Relaxed structures from a DFT study of I on Si's site in Si (Fd-3m)

They can include metastable forms and reference structures, such as a clean host or a free molecule. Learned potentials proposed many of the starting structures, and made any amorphous part.

A periodic cell (ISi127, charge +1), relaxed in r2SCAN:
128
Lattice="10.8887 -10.8887 0 10.8887 0 10.8887 0 -10.8887 10.8887" pbc="T T T"
Si 7.47 -6.109 2.043
Si 4.781 -3.419 2.044
Si 9.908 -8.535 2.313
Si 2.35 -0.979 2.309
Si 11.551 -12.978 3.445
Si 8.801 -10.227 3.445
Si 6.127 -7.488 3.402
Si 3.402 -4.762 3.402
Si 10.213 -11.565 4.769
Si 7.467 -8.843 4.785
Si 12.93 -8.848 4.77
Si 4.764 -6.126 4.755
Si 10.202 -6.107 4.785
Si 2.047 -3.422 4.785
Si 7.488 -3.401 4.754
Si 4.782 -0.687 4.785
Si 11.565 -15.657 6.135
Si 8.847 -12.932 6.126
Si 14.289 -12.929 6.13
Si 6.121 -10.214 6.136
Si 11.571 -10.207 6.134
Si 3.403 -7.487 6.121
Si 8.849 -7.489 6.13
Si 6.125 -4.764 6.119
Si 10.209 -14.289 7.485
Si 7.49 -11.569 7.485
Si 12.933 -11.57 7.489
Si 4.776 -8.837 7.474
Si 10.208 -8.845 7.489
Si 15.65 -8.847 7.485
Si 2.052 -6.114 7.474
Si 7.486 -6.125 7.481
Si 12.93 -6.127 7.485
Si 4.764 -3.404 7.481
Si 10.197 -3.418 7.471
Si 7.47 -0.692 7.47
Si 11.535 -18.338 8.807
Si 8.839 -15.641 8.843
Si 6.138 -12.94 8.844
Si 11.567 -12.928 8.847
Si 17.009 -12.932 8.85
Si 3.44 -10.243 8.807
Si 8.851 -10.211 8.847
Si 14.29 -10.205 8.847
Si 11.573 -7.488 8.847
Si 8.846 -4.769 8.85
Si 14.291 -15.648 8.85
Si 6.13 -7.487 8.85
Si 9.97 -0.92 9.948
Si 2.254 -8.635 9.986
Si 10.206 -16.99 10.203
Si 7.485 -14.293 10.215
Si 12.932 -14.284 10.204
Si 4.789 -11.571 10.204
Si 10.209 -11.569 10.208
Si 15.646 -11.571 10.203
Si 7.495 -8.845 10.204
Si 12.931 -8.846 10.208
Si 18.354 -8.844 10.201
Si 4.777 -6.112 10.2
Si 10.207 -6.131 10.203
Si 15.654 -6.124 10.212
Si 7.468 -3.421 10.201
Si 12.934 -3.423 10.201
Si 8.793 -18.319 11.532
Si 3.46 -12.985 11.532
I 11.564 -21.102 11.565
Si 14.326 -18.341 11.609
Si 6.123 -15.654 11.576
Si 17.011 -15.656 11.586
Si 11.566 -15.636 11.568
Si 19.698 -12.968 11.601
Si 8.848 -12.93 11.569
Si 14.291 -12.929 11.572
Si 6.143 -10.211 11.568
Si 11.57 -10.208 11.57
Si 16.997 -10.204 11.566
Si 8.849 -7.486 11.572
Si 14.292 -7.486 11.568
Si 11.574 -4.78 11.565
Si 12.924 -16.991 12.93
Si 10.204 -14.287 12.933
Si 15.65 -14.289 12.932
Si 7.492 -11.574 12.933
Si 12.93 -11.569 12.929
Si 18.355 -11.561 12.926
Si 4.788 -8.854 12.93
Si 10.209 -8.848 12.929
Si 15.648 -8.842 12.932
Si 7.489 -6.128 12.932
Si 12.936 -6.129 12.932
Si 10.216 -3.422 12.926
Si 14.342 -21.076 14.337
Si 17.018 -18.373 14.302
Si 11.591 -18.323 14.338
Si 8.849 -15.656 14.29
Si 19.735 -15.655 14.299
Si 14.294 -15.648 14.302
Si 6.123 -12.928 14.29
Si 11.572 -12.932 14.292
Si 17.012 -12.932 14.299
Si 8.846 -10.205 14.292
Si 14.293 -10.211 14.291
Si 11.568 -7.485 14.29
Si 10.204 -11.574 15.642
Si 12.935 -8.843 15.642
Si 15.653 -17.013 15.655
Si 12.924 -14.294 15.655
Si 18.376 -14.291 15.653
Si 15.653 -11.566 15.653
Si 7.484 -8.853 15.655
Si 10.213 -6.125 15.654
Si 17.012 -21.095 17.023
Si 14.294 -18.372 17.018
Si 19.728 -18.369 17.009
Si 11.57 -15.653 17.023
Si 17.014 -15.652 17.017
Si 8.847 -12.93 17.01
Si 14.298 -12.939 17.008
Si 11.569 -10.209 16.991
Si 12.928 -11.568 18.345
Si 10.21 -8.85 18.345
Si 18.374 -17.012 18.376
Si 15.654 -14.293 18.376
Si 19.692 -21.066 19.688
Si 17.002 -18.366 19.732
Si 14.3 -15.665 19.731
Si 11.602 -12.974 19.687

A periodic cell (ISi127, atomic moments summing to 0.4 μB), relaxed in r2SCAN:
128
Lattice="10.8887 -10.8887 0 10.8887 0 10.8887 0 -10.8887 10.8887" pbc="T T T"
Si 7.475 -6.109 2.046
Si 4.78 -3.414 2.046
Si 9.891 -8.54 2.302
Si 2.348 -1.003 2.304
Si 8.793 -10.222 3.449
Si 6.132 -7.485 3.411
Si 3.404 -4.756 3.411
Si 11.554 -12.987 3.45
Si 12.92 -8.858 4.747
Si 10.213 -11.565 4.767
Si 7.472 -8.842 4.794
Si 4.765 -6.124 4.762
Si 10.204 -6.092 4.798
Si 2.046 -3.417 4.794
Si 7.491 -3.397 4.765
Si 4.796 -0.685 4.797
Si 11.574 -15.654 6.143
Si 8.849 -12.93 6.127
Si 14.296 -12.928 6.137
Si 6.123 -10.206 6.143
Si 11.571 -10.207 6.132
Si 3.405 -7.484 6.133
Si 8.85 -7.481 6.137
Si 6.128 -4.761 6.129
Si 10.208 -14.289 7.486
Si 7.489 -11.571 7.486
Si 12.932 -11.569 7.49
Si 4.774 -8.839 7.487
Si 10.209 -8.846 7.49
Si 15.647 -8.844 7.479
Si 2.051 -6.115 7.487
Si 7.493 -6.118 7.492
Si 12.933 -6.131 7.479
Si 4.771 -3.396 7.492
Si 10.213 -3.405 7.486
Si 7.485 -0.676 7.487
Si 11.535 -18.343 8.808
Si 8.838 -15.64 8.846
Si 6.136 -12.94 8.847
Si 11.567 -12.928 8.849
Si 3.433 -10.241 8.81
Si 8.85 -10.211 8.849
Si 14.292 -10.204 8.848
Si 11.573 -7.486 8.848
Si 14.297 -15.644 8.854
Si 17.023 -12.926 8.859
Si 6.133 -7.481 8.854
Si 8.852 -4.754 8.859
Si 2.272 -8.613 9.965
Si 10.033 -0.861 10.012
Si 10.203 -16.994 10.202
Si 7.483 -14.294 10.216
Si 12.932 -14.285 10.206
Si 4.783 -11.574 10.203
Si 10.211 -11.566 10.212
Si 15.652 -11.567 10.207
Si 7.493 -8.846 10.206
Si 12.935 -8.842 10.21
Si 18.357 -8.849 10.197
Si 4.792 -6.096 10.205
Si 10.211 -6.126 10.207
Si 15.659 -6.12 10.214
Si 7.488 -3.401 10.224
Si 12.93 -3.422 10.196
Si 8.782 -18.319 11.528
Si 3.458 -12.996 11.528
Si 14.344 -18.322 11.582
Si 6.127 -15.651 11.59
Si 11.565 -15.639 11.569
Si 17.023 -15.644 11.582
Si 8.847 -12.931 11.57
Si 14.293 -12.927 11.572
Si 19.723 -12.944 11.593
Si 6.138 -10.213 11.569
Si 11.574 -10.204 11.576
Si 17.005 -10.202 11.572
Si 8.85 -7.485 11.572
Si 14.296 -7.482 11.574
Si 11.576 -4.772 11.572
I 11.778 -20.884 11.84
Si 12.92 -17.007 12.923
Si 10.203 -14.288 12.934
Si 15.651 -14.291 12.931
Si 7.49 -11.574 12.934
Si 12.935 -11.567 12.935
Si 18.362 -11.564 12.927
Si 4.77 -8.858 12.922
Si 10.211 -8.843 12.935
Si 15.654 -8.839 12.936
Si 7.486 -6.128 12.932
Si 12.939 -6.123 12.936
Si 10.213 -3.416 12.927
Si 14.351 -21.103 14.343
Si 17.011 -18.379 14.293
Si 11.565 -18.314 14.345
Si 8.847 -15.65 14.299
Si 14.287 -15.655 14.293
Si 19.737 -15.656 14.297
Si 6.126 -12.93 14.299
Si 11.571 -12.93 14.294
Si 17.012 -12.93 14.296
Si 8.847 -10.207 14.294
Si 14.297 -10.205 14.298
Si 11.573 -7.481 14.298
Si 15.649 -17.017 15.648
Si 12.926 -14.296 15.654
Si 18.378 -14.289 15.651
Si 10.206 -11.572 15.65
Si 15.658 -11.564 15.659
Si 7.481 -8.851 15.654
Si 12.937 -8.841 15.652
Si 10.214 -6.12 15.66
Si 17.021 -21.098 17.031
Si 14.284 -18.382 17.002
Si 19.731 -18.371 17.009
Si 17.013 -15.654 17.01
Si 11.568 -15.645 17.031
Si 8.851 -12.926 17.025
Si 14.295 -12.936 17.009
Si 11.571 -10.207 17.003
Si 18.374 -17.011 18.373
Si 15.655 -14.293 18.373
Si 12.926 -11.574 18.355
Si 10.204 -8.852 18.355
Si 19.714 -21.08 19.712
Si 17.003 -18.368 19.731
Si 14.299 -15.665 19.731
Si 11.588 -12.955 19.71

A periodic cell (ISi127, charge +3), relaxed in r2SCAN:
128
Lattice="10.8887 -10.8887 0 10.8887 0 10.8887 0 -10.8887 10.8887" pbc="T T T"
Si 7.463 -6.099 2.055
Si 4.792 -3.428 2.055
Si 9.97 -8.608 2.272
Si 2.285 -0.922 2.277
Si 11.526 -12.977 3.445
Si 8.803 -10.252 3.444
Si 6.114 -7.488 3.391
Si 3.402 -4.776 3.391
Si 10.211 -11.567 4.794
Si 7.468 -8.825 4.774
Si 12.929 -8.85 4.794
Si 4.769 -6.121 4.755
Si 10.188 -6.103 4.776
Si 2.066 -3.423 4.776
Si 7.484 -3.406 4.756
Si 4.788 -0.702 4.777
Si 11.553 -15.649 6.116
Si 8.839 -12.94 6.13
Si 14.29 -12.927 6.128
Si 6.131 -10.225 6.115
Si 11.57 -10.209 6.142
Si 3.405 -7.485 6.103
Si 8.852 -7.489 6.128
Si 6.127 -4.764 6.115
Si 10.213 -14.286 7.489
Si 7.493 -11.566 7.49
Si 12.933 -11.571 7.489
Si 15.647 -8.85 7.49
Si 4.792 -8.825 7.452
Si 10.208 -8.846 7.489
Si 2.066 -6.098 7.452
Si 7.487 -6.123 7.473
Si 12.928 -6.131 7.49
Si 4.768 -3.404 7.472
Si 10.188 -3.428 7.451
Si 7.462 -0.702 7.452
Si 11.533 -18.319 8.788
Si 8.842 -15.647 8.836
Si 14.293 -15.638 8.838
Si 6.131 -12.937 8.837
Si 11.571 -12.926 8.846
Si 17.002 -12.929 8.838
Si 3.459 -10.244 8.789
Si 8.852 -10.208 8.846
Si 14.288 -10.209 8.847
Si 6.14 -7.486 8.838
Si 11.569 -7.49 8.847
Si 8.85 -4.776 8.838
Si 2.277 -8.611 9.966
Si 9.973 -0.915 9.965
Si 10.217 -16.982 10.209
Si 7.496 -14.283 10.206
Si 12.937 -14.282 10.199
Si 4.797 -11.561 10.209
Si 10.213 -11.566 10.204
Si 15.645 -11.574 10.2
Si 18.342 -8.855 10.209
Si 7.497 -8.842 10.199
Si 12.928 -8.85 10.204
Si 4.787 -6.103 10.178
Si 10.204 -6.133 10.2
Si 15.644 -6.133 10.206
Si 7.468 -3.422 10.177
Si 12.923 -3.434 10.21
Si 8.795 -18.323 11.521
Si 6.126 -15.653 11.54
Si 3.457 -12.983 11.523
I 11.576 -21.1 11.575
Si 14.342 -18.326 11.602
Si 17.016 -15.652 11.577
Si 11.575 -15.629 11.562
Si 19.689 -12.977 11.604
Si 8.854 -12.924 11.564
Si 14.289 -12.927 11.565
Si 6.15 -10.203 11.562
Si 11.571 -10.208 11.563
Si 16.991 -10.213 11.564
Si 8.852 -7.489 11.565
Si 14.286 -7.492 11.565
Si 11.565 -4.786 11.564
Si 12.929 -16.983 12.921
Si 10.212 -14.282 12.924
Si 15.648 -14.288 12.922
Si 7.498 -11.567 12.925
Si 12.93 -11.567 12.922
Si 18.343 -11.569 12.923
Si 4.797 -8.85 12.92
Si 10.212 -8.849 12.922
Si 15.644 -8.849 12.925
Si 7.492 -6.13 12.922
Si 12.93 -6.134 12.925
Si 10.21 -3.435 12.922
Si 14.341 -21.053 14.335
Si 17.022 -18.366 14.296
Si 11.613 -18.328 14.335
Si 19.727 -15.66 14.297
Si 8.851 -15.639 14.28
Si 14.3 -15.646 14.296
Si 6.14 -12.927 14.28
Si 11.572 -12.925 14.281
Si 17.005 -12.94 14.297
Si 8.854 -10.206 14.281
Si 14.288 -10.21 14.282
Si 11.569 -7.491 14.282
Si 12.929 -14.284 15.642
Si 10.209 -11.571 15.638
Si 15.646 -11.567 15.644
Si 7.495 -8.849 15.642
Si 12.934 -8.845 15.638
Si 10.212 -6.133 15.643
Si 15.655 -17.012 15.651
Si 18.373 -14.294 15.652
Si 17.012 -21.077 17.005
Si 14.301 -18.365 17.018
Si 19.73 -18.368 17.006
Si 11.589 -15.656 17.004
Si 17.014 -15.653 17.013
Si 8.848 -12.93 16.991
Si 14.298 -12.936 17.006
Si 11.571 -10.208 16.985
Si 12.924 -11.561 18.342
Si 10.217 -8.854 18.34
Si 18.375 -17.014 18.372
Si 15.653 -14.291 18.372
Si 19.681 -21.057 19.677
Si 17.008 -18.367 19.725
Si 14.298 -15.657 19.726
Si 11.607 -12.985 19.678

A periodic cell (ISi127, charge +1), relaxed in r2SCAN:
128
Lattice="10.8887 -10.8887 0 10.8887 0 10.8887 0 -10.8887 10.8887" pbc="T T T"
Si 7.47 -6.109 2.049
Si 4.78 -3.419 2.049
Si 9.937 -8.576 2.316
Si 2.316 -0.954 2.315
Si 11.538 -12.974 3.445
Si 8.803 -10.24 3.446
Si 6.122 -7.488 3.402
Si 3.401 -4.767 3.401
Si 10.209 -11.568 4.784
Si 7.469 -8.842 4.781
Si 12.93 -8.848 4.785
Si 4.762 -6.127 4.764
Si 10.202 -6.108 4.781
Si 2.048 -3.419 4.781
Si 7.487 -3.402 4.764
Si 4.78 -0.688 4.781
Si 11.563 -15.654 6.127
Si 8.842 -12.936 6.129
Si 14.289 -12.929 6.129
Si 6.123 -10.213 6.127
Si 11.569 -10.208 6.138
Si 3.401 -7.488 6.123
Si 8.848 -7.488 6.128
Si 6.124 -4.765 6.122
Si 10.21 -14.291 7.488
Si 7.488 -11.568 7.488
Si 12.932 -11.571 7.492
Si 4.778 -8.841 7.474
Si 10.206 -8.845 7.493
Si 15.651 -8.849 7.488
Si 2.05 -6.111 7.473
Si 7.486 -6.125 7.486
Si 12.929 -6.127 7.487
Si 4.765 -3.404 7.486
Si 10.201 -3.418 7.473
Si 7.471 -0.689 7.473
Si 11.541 -18.333 8.804
Si 8.842 -15.649 8.841
Si 14.29 -15.648 8.848
Si 6.131 -12.936 8.84
Si 11.568 -12.93 8.848
Si 17.009 -12.93 8.849
Si 3.445 -10.239 8.804
Si 8.848 -10.21 8.848
Si 14.291 -10.206 8.847
Si 6.129 -7.487 8.848
Si 11.571 -7.487 8.848
Si 8.848 -4.768 8.849
Si 2.287 -8.606 9.966
Si 9.96 -0.933 9.959
Si 10.21 -16.995 10.209
Si 7.488 -14.29 10.21
Si 12.932 -14.287 10.207
Si 4.785 -11.569 10.208
Si 10.21 -11.568 10.208
Si 15.647 -11.571 10.207
Si 7.491 -8.846 10.207
Si 12.929 -8.849 10.208
Si 18.356 -8.849 10.209
Si 4.778 -6.111 10.2
Si 10.206 -6.131 10.207
Si 15.651 -6.128 10.21
Si 7.47 -3.419 10.202
Si 12.93 -3.424 10.208
Si 8.801 -18.329 11.538
Si 3.448 -12.976 11.536
I 11.563 -21.088 11.568
Si 14.334 -18.332 11.596
Si 6.125 -15.653 11.56
Si 17.013 -15.654 11.573
Si 11.567 -15.637 11.57
Si 19.693 -12.973 11.597
Si 8.849 -12.929 11.565
Si 14.291 -12.93 11.571
Si 6.141 -10.21 11.57
Si 11.569 -10.208 11.568
Si 16.998 -10.206 11.569
Si 8.848 -7.487 11.571
Si 14.289 -7.488 11.565
Si 11.571 -4.78 11.569
Si 12.929 -16.995 12.927
Si 10.205 -14.284 12.935
Si 15.652 -14.291 12.929
Si 7.494 -11.573 12.934
Si 12.93 -11.569 12.929
Si 18.356 -11.568 12.928
Si 4.783 -8.848 12.928
Si 10.209 -8.848 12.93
Si 15.645 -8.844 12.935
Si 7.487 -6.126 12.929
Si 12.934 -6.133 12.934
Si 10.21 -3.423 12.928
Si 14.336 -21.066 14.335
Si 17.019 -18.369 14.294
Si 11.601 -18.33 14.336
Si 19.731 -15.657 14.294
Si 8.848 -15.649 14.29
Si 14.296 -15.647 14.293
Si 6.129 -12.929 14.29
Si 11.572 -12.929 14.29
Si 17.009 -12.935 14.294
Si 8.849 -10.206 14.29
Si 14.29 -10.211 14.29
Si 11.567 -7.488 14.29
Si 10.206 -11.573 15.647
Si 12.933 -8.845 15.647
Si 15.654 -17.012 15.651
Si 12.928 -14.292 15.651
Si 18.374 -14.292 15.652
Si 15.653 -11.567 15.651
Si 7.487 -8.849 15.651
Si 10.21 -6.126 15.651
Si 17.015 -21.091 17.015
Si 14.298 -18.369 17.017
Si 19.732 -18.371 17.005
Si 11.575 -15.652 17.015
Si 17.014 -15.652 17.013
Si 8.848 -12.929 17.011
Si 14.296 -12.935 17.004
Si 11.569 -10.209 16.998
Si 18.376 -17.015 18.372
Si 15.652 -14.291 18.372
Si 12.931 -11.569 18.354
Si 10.209 -8.848 18.356
Si 19.693 -21.069 19.692
Si 17.01 -18.37 19.729
Si 14.297 -15.659 19.728
Si 11.6 -12.974 19.692

A periodic cell (ISi127, atomic moments summing to 0.3 μB), relaxed in r2SCAN:
128
Lattice="10.8887 -10.8887 0 10.8887 0 10.8887 0 -10.8887 10.8887" pbc="T T T"
Si 7.476 -6.105 2.053
Si 4.783 -3.414 2.052
Si 9.921 -8.58 2.316
Si 2.317 -0.974 2.319
Si 11.541 -12.978 3.449
Si 6.128 -7.485 3.407
Si 3.404 -4.762 3.406
Si 8.799 -10.238 3.45
Si 10.209 -11.57 4.785
Si 12.924 -8.853 4.772
Si 7.476 -8.84 4.786
Si 4.766 -6.125 4.768
Si 10.204 -6.096 4.793
Si 2.049 -3.413 4.785
Si 7.492 -3.396 4.775
Si 4.792 -0.684 4.793
Si 11.572 -15.653 6.131
Si 8.844 -12.933 6.133
Si 14.296 -12.926 6.133
Si 6.124 -10.206 6.13
Si 11.569 -10.208 6.139
Si 3.405 -7.484 6.129
Si 8.851 -7.48 6.134
Si 6.127 -4.762 6.128
Si 10.21 -14.293 7.489
Si 7.485 -11.568 7.488
Si 12.933 -11.571 7.495
Si 4.783 -8.838 7.481
Si 10.206 -8.845 7.495
Si 15.652 -8.846 7.488
Si 2.052 -6.107 7.481
Si 7.493 -6.117 7.494
Si 12.933 -6.126 7.488
Si 4.772 -3.396 7.493
Si 10.217 -3.406 7.486
Si 7.484 -0.672 7.487
Si 11.544 -18.33 8.802
Si 8.845 -15.649 8.845
Si 6.131 -12.933 8.844
Si 11.568 -12.93 8.849
Si 3.448 -10.236 8.802
Si 8.846 -10.21 8.848
Si 14.293 -10.205 8.849
Si 11.572 -7.484 8.849
Si 14.298 -15.643 8.851
Si 17.022 -12.923 8.856
Si 6.134 -7.479 8.851
Si 8.854 -4.755 8.856
Si 2.294 -8.6 9.944
Si 9.996 -0.895 10.002
Si 10.211 -16.998 10.212
Si 7.488 -14.291 10.211
Si 12.934 -14.285 10.21
Si 4.783 -11.569 10.211
Si 10.21 -11.567 10.21
Si 15.652 -11.568 10.211
Si 7.491 -8.844 10.21
Si 12.932 -8.845 10.211
Si 18.359 -8.847 10.21
Si 4.79 -6.099 10.207
Si 10.21 -6.126 10.211
Si 15.655 -6.124 10.213
Si 7.483 -3.406 10.219
Si 12.931 -3.419 10.209
Si 8.797 -18.327 11.543
Si 3.45 -12.98 11.541
Si 14.341 -18.325 11.58
Si 6.127 -15.651 11.567
Si 11.567 -15.636 11.572
Si 17.02 -15.645 11.575
Si 19.71 -12.956 11.596
Si 8.849 -12.928 11.568
Si 14.293 -12.926 11.573
Si 6.14 -10.21 11.572
Si 11.571 -10.206 11.571
Si 17.005 -10.204 11.575
Si 8.85 -7.484 11.573
Si 14.293 -7.485 11.571
Si 11.573 -4.773 11.575
I 11.734 -20.918 11.74
Si 12.921 -17.01 12.925
Si 10.206 -14.283 12.938
Si 15.65 -14.293 12.932
Si 7.494 -11.572 12.938
Si 12.933 -11.565 12.934
Si 18.36 -11.571 12.933
Si 4.769 -8.855 12.926
Si 10.211 -8.845 12.934
Si 15.65 -8.842 12.938
Si 7.485 -6.127 12.932
Si 12.936 -6.128 12.938
Si 10.207 -3.418 12.933
Si 14.342 -21.088 14.344
Si 17.011 -18.375 14.29
Si 11.577 -18.323 14.345
Si 14.289 -15.655 14.29
Si 19.732 -15.659 14.297
Si 8.849 -15.643 14.298
Si 6.132 -12.928 14.298
Si 11.574 -12.926 14.294
Si 17.007 -12.934 14.297
Si 8.85 -10.204 14.294
Si 14.294 -10.207 14.296
Si 11.571 -7.484 14.296
Si 15.651 -17.015 15.651
Si 12.931 -14.294 15.652
Si 18.375 -14.291 15.655
Si 10.208 -11.57 15.653
Si 15.656 -11.566 15.659
Si 7.484 -8.848 15.652
Si 12.935 -8.843 15.655
Si 10.213 -6.123 15.659
Si 17.022 -21.091 17.024
Si 14.291 -18.375 17.013
Si 19.733 -18.372 17.008
Si 17.012 -15.654 17.012
Si 11.576 -15.644 17.023
Si 8.854 -12.923 17.025
Si 14.295 -12.934 17.007
Si 11.572 -10.206 17.006
Si 18.376 -17.013 18.374
Si 15.653 -14.29 18.374
Si 12.931 -11.571 18.363
Si 10.208 -8.848 18.363
Si 19.711 -21.073 19.714
Si 17.009 -18.369 19.732
Si 14.298 -15.657 19.732
Si 11.594 -12.956 19.713

A periodic cell (ISi127, charge +2, atomic moments summing to 0.3 μB), relaxed in r2SCAN:
128
Lattice="10.8887 -10.8887 0 10.8887 0 10.8887 0 -10.8887 10.8887" pbc="T T T"
Si 7.465 -6.103 2.053
Si 4.786 -3.424 2.053
Si 9.94 -8.577 2.304
Si 2.313 -0.949 2.303
Si 11.538 -12.98 3.449
Si 8.796 -10.24 3.449
Si 6.116 -7.488 3.398
Si 3.401 -4.773 3.398
Si 10.214 -11.564 4.782
Si 12.926 -8.851 4.782
Si 7.464 -8.832 4.785
Si 4.766 -6.124 4.764
Si 10.194 -6.103 4.784
Si 2.057 -3.425 4.785
Si 7.485 -3.404 4.764
Si 4.787 -0.695 4.784
Si 11.555 -15.653 6.124
Si 8.843 -12.934 6.124
Si 14.291 -12.929 6.132
Si 6.124 -10.222 6.124
Si 11.57 -10.207 6.138
Si 3.402 -7.487 6.116
Si 8.848 -7.486 6.132
Si 6.125 -4.764 6.124
Si 10.211 -14.283 7.488
Si 7.494 -11.566 7.488
Si 12.932 -11.57 7.49
Si 4.786 -8.833 7.464
Si 10.207 -8.845 7.49
Si 15.646 -8.85 7.488
Si 2.057 -6.103 7.464
Si 7.485 -6.124 7.484
Si 12.928 -6.132 7.488
Si 4.766 -3.404 7.484
Si 10.195 -3.424 7.463
Si 7.465 -0.694 7.463
Si 11.537 -18.326 8.797
Si 8.842 -15.645 8.837
Si 14.291 -15.645 8.847
Si 6.133 -12.935 8.837
Si 11.57 -12.925 8.849
Si 17.007 -12.929 8.846
Si 3.452 -10.24 8.797
Si 8.852 -10.207 8.849
Si 14.288 -10.208 8.849
Si 6.133 -7.486 8.847
Si 11.569 -7.489 8.849
Si 8.848 -4.77 8.846
Si 2.271 -8.619 9.973
Si 9.976 -0.914 9.967
Si 10.211 -16.987 10.207
Si 7.493 -14.285 10.208
Si 12.934 -14.284 10.204
Si 4.791 -11.566 10.207
Si 10.212 -11.566 10.209
Si 15.647 -11.572 10.204
Si 7.494 -8.844 10.204
Si 12.928 -8.849 10.208
Si 18.349 -8.849 10.208
Si 4.784 -6.105 10.193
Si 10.206 -6.131 10.204
Si 15.647 -6.13 10.209
Si 7.466 -3.423 10.193
Si 12.928 -3.428 10.208
Si 8.796 -18.323 11.532
Si 3.455 -12.981 11.531
I 11.569 -21.096 11.567
Si 14.336 -18.33 11.599
Si 6.126 -15.652 11.553
Si 17.014 -15.653 11.582
Si 11.572 -15.636 11.565
Si 19.691 -12.974 11.598
Si 8.852 -12.925 11.567
Si 14.289 -12.926 11.568
Si 6.142 -10.205 11.566
Si 11.57 -10.207 11.569
Si 16.998 -10.21 11.566
Si 8.851 -7.488 11.568
Si 14.287 -7.49 11.567
Si 11.567 -4.779 11.566
Si 12.93 -16.989 12.925
Si 10.21 -14.284 12.928
Si 15.648 -14.286 12.927
Si 7.494 -11.567 12.928
Si 12.93 -11.568 12.927
Si 18.352 -11.568 12.925
Si 4.789 -8.847 12.925
Si 10.21 -8.848 12.927
Si 15.647 -8.848 12.928
Si 7.492 -6.129 12.927
Si 12.93 -6.131 12.928
Si 10.21 -3.425 12.925
Si 14.343 -21.063 14.337
Si 17.021 -18.368 14.295
Si 11.603 -18.323 14.336
Si 19.731 -15.657 14.295
Si 8.85 -15.641 14.286
Si 14.298 -15.645 14.296
Si 6.136 -12.927 14.286
Si 11.57 -12.926 14.287
Si 17.008 -12.935 14.295
Si 8.852 -10.207 14.287
Si 14.288 -10.208 14.287
Si 11.569 -7.489 14.287
Si 12.929 -14.285 15.646
Si 18.375 -14.291 15.65
Si 10.209 -11.569 15.646
Si 15.648 -11.567 15.646
Si 7.492 -8.848 15.646
Si 12.932 -8.846 15.645
Si 10.211 -6.129 15.646
Si 15.653 -17.013 15.65
Si 17.015 -21.082 17.012
Si 14.296 -18.369 17.014
Si 19.73 -18.367 17.006
Si 11.583 -15.651 17.012
Si 17.014 -15.651 17.01
Si 8.849 -12.928 17.003
Si 14.299 -12.935 17.006
Si 11.57 -10.207 16.998
Si 12.93 -11.567 18.35
Si 10.21 -8.848 18.35
Si 18.374 -17.012 18.372
Si 15.654 -14.292 18.372
Si 19.687 -21.063 19.685
Si 17.007 -18.368 19.726
Si 14.297 -15.659 19.726
Si 11.603 -12.979 19.684

A periodic cell (ISi53, charge +3), relaxed in HSE06:
54
Lattice="8.1665 -8.1665 0 8.1665 0 8.1665 0 -8.1665 8.1665" pbc="T T T"
Si 4.767 -3.399 2.039
Si 7.286 -5.937 2.259
Si 2.239 -0.876 2.263
Si 8.778 -10.236 3.434
Si 6.093 -7.559 3.435
Si 3.399 -4.768 3.372
Si 4.778 -6.095 4.729
Si 2.072 -3.388 4.728
Si 7.464 -3.408 4.729
Si 4.758 -0.702 4.73
Si 7.483 -8.85 4.806
Si 10.207 -6.123 4.8
Si 8.82 -12.877 6.075
Si 11.559 -10.19 6.114
Si 3.456 -7.517 6.076
Si 8.847 -7.486 6.141
Si 6.143 -4.774 6.114
Si 6.116 -10.219 6.152
Si 2.299 -5.871 7.257
Si 7.233 -0.928 7.268
Si 4.77 -3.396 7.426
Si 7.506 -11.552 7.499
Si 4.786 -8.827 7.499
Si 10.207 -8.845 7.477
Si 7.489 -6.123 7.477
Si 12.908 -6.142 7.499
Si 10.19 -3.419 7.5
I 8.86 -15.641 8.757
Si 6.097 -12.905 8.812
Si 3.431 -10.233 8.812
Si 8.855 -10.19 8.848
Si 6.146 -7.477 8.848
Si 11.549 -7.494 8.85
Si 8.84 -4.781 8.85
Si 11.626 -12.874 8.911
Si 14.24 -10.258 8.92
Si 10.209 -11.531 10.203
Si 12.883 -8.852 10.208
Si 7.495 -8.839 10.192
Si 4.807 -6.121 10.202
Si 10.204 -6.128 10.194
Si 7.483 -3.445 10.207
Si 6.134 -10.199 11.54
Si 11.601 -15.585 11.6
Si 8.908 -12.902 11.599
Si 14.286 -12.928 11.609
Si 11.568 -10.216 11.609
Si 8.848 -7.484 11.551
Si 10.19 -8.829 12.913
Si 7.505 -6.141 12.913
Si 12.928 -11.571 12.956
Si 14.242 -15.619 14.248
Si 8.876 -10.255 14.248
Si 11.571 -12.925 14.317

A periodic cell (ISi53, charge +2, net moment 1 μB), relaxed in HSE06:
54
Lattice="8.1665 -8.1665 0 8.1665 0 8.1665 0 -8.1665 8.1665" pbc="T T T"
Si 4.767 -3.399 2.041
Si 7.225 -5.861 2.261
Si 2.306 -0.938 2.26
Si 8.808 -10.24 3.43
Si 6.092 -7.527 3.43
Si 3.402 -4.764 3.388
Si 4.769 -6.106 4.747
Si 2.06 -3.398 4.747
Si 7.471 -3.402 4.747
Si 4.764 -0.694 4.748
Si 7.494 -8.84 4.775
Si 10.201 -6.13 4.772
Si 8.814 -12.892 6.09
Si 6.126 -10.208 6.124
Si 11.563 -10.198 6.122
Si 3.443 -7.52 6.091
Si 8.848 -7.484 6.134
Si 6.135 -4.769 6.122
Si 2.252 -5.916 7.285
Si 7.266 -0.899 7.272
Si 7.495 -11.543 7.488
Si 4.792 -8.838 7.488
Si 10.208 -8.845 7.475
Si 7.489 -6.123 7.475
Si 12.908 -6.132 7.489
Si 4.765 -3.402 7.453
Si 10.201 -3.422 7.488
I 8.842 -15.658 8.807
Si 6.084 -12.886 8.805
Si 3.447 -10.247 8.805
Si 8.85 -10.189 8.844
Si 6.145 -7.482 8.844
Si 11.551 -7.486 8.845
Si 8.847 -4.78 8.844
Si 11.608 -12.892 8.911
Si 14.252 -10.247 8.912
Si 10.2 -11.534 10.205
Si 7.488 -8.845 10.196
Si 12.895 -8.839 10.204
Si 4.8 -6.131 10.204
Si 10.211 -6.121 10.198
Si 7.495 -3.436 10.204
Si 8.848 -7.484 11.545
Si 11.605 -15.613 11.597
Si 8.883 -12.895 11.598
Si 14.289 -12.927 11.593
Si 6.13 -10.201 11.554
Si 11.571 -10.211 11.593
Si 12.929 -11.57 12.941
Si 10.195 -8.831 12.906
Si 7.502 -6.138 12.906
Si 14.254 -15.618 14.256
Si 11.567 -12.931 14.293
Si 8.88 -10.244 14.255
